Crystal record: CuGeSe2 (P4mm)

CuGeSe2 was built from SnGeO2 (Cmc21; itself made from SnO by substitution) by replacing O by Se, then replacing Sn by Pb, then replacing Pb by Cu.

Method
The geometry is from rVV10 (420 eV cutoff) under symmetry constraints.

Computing times, on virtual CPUs of a shared Intel Xeon (Granite Rapids) server
Method | k-points | One run
rVV10 | 8×8×10 | 78 s on 1 CPU
r2SCAN+rVV10 | 8×8×10 | 90 s on 1 CPU
One run is the wall time to compute the 4-atom cell from scratch, at fixed geometry with those k-points, plus any analysis of its bands, orbitals and charges, which differs between methods.

A machine-learned potential finds that this structure, once disturbed, distorts and gains at least 117 meV per atom. The density of states is a broadened average over interpolated bands, and can be 20% or more from the value at the Fermi level itself. The Fermi velocity is from interpolated bands, which at times puts it 10 to 20% too low. The geometry comes from the rVV10 functional, which tends to make lattice constants too large, by up to about 3%.

Structure
data_CuGeSe2
_symmetry_space_group_name_H-M 'P4mm'
_symmetry_Int_Tables_number 99
_cell_length_a 4.821
_cell_length_b 4.821
_cell_length_c 4.001
_cell_angle_alpha 90
_cell_angle_beta 90
_cell_angle_gamma 90
loop_
_atom_site_label
_atom_site_fract_x
_atom_site_fract_y
_atom_site_fract_z
Se1 0 0.5 0.5603
Ge1 0 0 0.2121
Cu1 0.5 0.5 0.6674

Properties
Property | rVV10
Formation energy (eV/atom) | 0.003
Volume per atom (Å³) | 23.25
Density of states at E_F (states/eV per atom) | 0.34
Mean Fermi velocity (10⁵ m/s) | 6.3

It has no band gap in rVV10, and the states at the Fermi level are mainly Se p.